Relaxed structures: MgBi4O8

In MgBi4O8, one O atom in 16 (next to 3 Bi) was replaced by N, F or As. All runs used one cell of 26 atoms, in which the atoms and the lattice relaxed.

MgBi4O8 (P-1), relaxed in r2SCAN+D4:
{"group": "P-1", "cell": {"a": 6.234, "b": 6.252, "c": 6.42, "alpha": 110.64, "beta": 111.47, "gamma": 104.76}, "sites": [["Bi", "1a", 0, 0, 0], ["Bi", "1f", 0.5, 0, 0.5], ["Bi", "2i", 0.2962, 0.4902, 0.7183], ["Mg", "1c", 0, 0.5, 0], ["O", "2i", 0.006, 0.6634, 0.768], ["O", "2i", 0.0454, 0.8483, 0.2543], ["O", "2i", 0.3973, 0.638, 0.1316], ["O", "2i", 0.415, 0.1904, 0.2366]]}

N substituting for O (next to 3 Bi) in MgBi4O8 (P-1), 1 in 16, relaxed in r2SCAN:
26
Lattice="3.8495 -2.937 5.1607 -3.9946 3.1609 5.0811 -4.6819 -6.1495 0.002" pbc="T T T"
N -2.96 -5.694 1.395
O -0.002 -1.71 1.359
Bi -1.739 -3.897 1.522
Bi -5.311 -5.245 3.593
O -2.355 -1.307 3.804
O -1.327 -4.319 3.923
O -4.19 -3.433 3.904
O -2.843 1.765 3.85
O -3.567 -6.545 4.406
O -5.133 -0.331 4.376
Mg -1.642 -6.018 5.112
Bi -8.591 -2.953 5.101
Bi -2.447 -2.967 5.126
Mg -3.201 0.096 5.089
O 0.303 -5.596 5.809
O -1.277 0.571 5.822
O -0.706 -2.498 6.346
O -3.559 -1.591 6.299
O -1.984 -7.68 6.369
O -2.526 -4.648 6.412
Bi 0.498 -0.708 6.581
Bi -6.74 -4.422 7.608
Bi -0.505 -4.444 7.697
Bi -3.001 -2.026 8.834
O -4.8 -4.217 8.859
O -1.819 -0.208 9.058

N substituting for O (next to 3 Bi) in MgBi4O8 (P-1), 1 in 16, relaxed in PBEsol:
26
Lattice="3.8619 -2.9388 5.1344 -3.985 3.2011 5.0603 -4.6276 -6.1204 -0.031" pbc="T T T"
N -2.994 -5.643 1.431
O -0.016 -1.745 1.358
Bi -1.72 -3.854 1.5
Bi -5.217 -5.231 3.5
O -4.101 -3.398 3.827
O -2.294 -1.245 3.765
O -2.815 1.811 3.821
O -1.238 -4.284 3.885
O -5.104 -0.311 4.342
O -3.506 -6.519 4.356
Bi -8.543 -2.896 5.043
Mg -1.589 -5.994 5.068
Bi -2.392 -2.931 5.085
Mg -3.165 0.134 5.056
O 0.352 -5.57 5.773
O -1.257 0.63 5.803
O -1.959 -7.663 6.313
O -3.536 -1.565 6.27
O -2.479 -4.637 6.377
O -0.701 -2.448 6.36
Bi 0.512 -0.645 6.595
Bi -6.675 -4.366 7.551
Bi -0.446 -4.407 7.642
Bi -2.977 -2.009 8.724
O -4.726 -4.125 8.776
O -1.786 -0.166 8.936

N substituting for O (next to 3 Bi) in MgBi4O8 (P-1), 1 in 16, relaxed in r2SCAN+D4:
26
Lattice="3.8505 -2.9383 5.1552 -3.9715 3.1525 5.0521 -4.6463 -6.1136 -0.0035" pbc="T T T"
N -2.936 -5.658 1.397
O -0.003 -1.704 1.362
Bi -1.723 -3.856 1.527
Bi -5.259 -5.236 3.556
O -2.325 -1.3 3.78
O -2.815 1.758 3.827
O -1.29 -4.303 3.914
O -4.148 -3.421 3.881
O -3.521 -6.523 4.392
O -5.098 -0.325 4.359
Mg -1.61 -5.995 5.096
Bi -2.419 -2.954 5.109
Bi -8.53 -2.924 5.064
Mg -3.174 0.099 5.063
O 0.323 -5.573 5.792
O -1.26 0.569 5.793
O -1.949 -7.647 6.349
O -0.693 -2.489 6.339
O -3.534 -1.577 6.274
O -2.505 -4.633 6.394
Bi 0.511 -0.698 6.576
Bi -6.677 -4.395 7.57
Bi -0.478 -4.437 7.678
O -4.734 -4.191 8.813
Bi -2.964 -2.031 8.783
O -1.782 -0.211 9.009

N substituting for O (next to 3 Bi) in MgBi4O8 (P-1), 1 in 16, relaxed in HSE06:
26
Lattice="3.8132 -2.8997 5.1253 -4.0188 3.1449 5.1063 -4.7329 -6.1704 0.0166" pbc="T T T"
N -2.952 -5.729 1.343
O 0.033 -1.681 1.366
Bi -1.764 -3.933 1.514
Bi -5.416 -5.223 3.637
O -2.435 -1.33 3.822
O -1.438 -4.307 3.918
O -4.28 -3.441 3.931
O -2.877 1.768 3.888
O 2.148 -3.315 3.986
O -3.653 -6.553 4.387
O -5.19 -0.322 4.387
Mg -1.713 -6.008 5.106
Bi -8.646 -2.984 5.145
Bi -2.525 -2.977 5.123
Mg -3.244 0.083 5.115
O 0.244 -5.567 5.801
O -1.3 0.558 5.855
O -0.757 -2.506 6.282
O -3.608 -1.623 6.299
O -2.024 -7.688 6.352
O -2.599 -4.635 6.393
Bi 0.453 -0.742 6.505
Bi -6.812 -4.422 7.628
Bi -0.598 -4.421 7.687
O -4.911 -4.235 8.881
Bi -3.07 -1.965 8.893

F substituting for O (next to 3 Bi) in MgBi4O8 (P-1), 1 in 16, spin-polarized, relaxed in r2SCAN:
26
Lattice="3.9048 -2.9731 5.2914 -4.0119 3.1239 5.1377 -4.6671 -6.075 0.0256" pbc="T T T"
Bi -1.67 -3.524 1.451
O -0.057 -1.9 1.5
Bi -2.684 -7.524 2.722
Bi -5.321 -5.216 3.799
O -2.297 -1.355 3.9
O -4.112 -3.441 4.013
O -2.79 1.645 3.969
O -1.238 -4.393 4.051
O -5.114 -0.209 4.511
O -3.523 -6.515 4.655
Bi 3.743 -3.067 5.225
Bi -2.378 -3.005 5.225
Mg -3.11 0.029 5.231
Mg -1.546 -6.041 5.34
O -1.212 0.521 5.934
O 0.424 -5.429 6.013
F -6.914 -2.376 6.1
O -3.504 -1.654 6.43
O -0.648 -2.541 6.495
O -1.897 -7.653 6.602
O -2.435 -4.639 6.594
Bi 0.539 -0.725 6.73
Bi -0.476 -4.411 7.9
Bi -3.165 -2.092 8.819
O -2.012 -0.228 8.882
O -4.763 -4.243 9.111

F substituting for O (next to 3 Bi) in MgBi4O8 (P-1), 1 in 16, spin-polarized, relaxed in PBEsol:
26
Lattice="3.8918 -2.9558 5.2186 -4.0235 3.1814 5.1279 -4.6423 -6.0845 -0.0068" pbc="T T T"
Bi -1.634 -3.509 1.506
O -0.034 -1.885 1.468
Bi -5.315 -5.231 3.678
O -2.34 -1.305 3.82
O -4.123 -3.431 3.915
O -2.774 1.707 3.908
O -1.243 -4.327 3.98
O -3.508 -6.52 4.515
O -5.142 -0.178 4.481
Mg -1.557 -6.005 5.242
Bi -2.416 -2.974 5.18
Mg -3.133 0.084 5.172
O -1.221 0.548 5.863
O 0.41 -5.406 5.956
F -6.871 -2.293 6.209
O -3.552 -1.601 6.376
O -1.915 -7.644 6.492
O -2.499 -4.656 6.511
O -0.71 -2.506 6.462
Bi 0.526 -0.703 6.662
Bi -6.657 -4.362 7.751
Bi -0.515 -4.405 7.829
Bi -3.141 -2.052 8.789
O -1.933 -0.182 8.841
O -4.686 -4.093 9.017
Bi -0.234 0.169 10.269
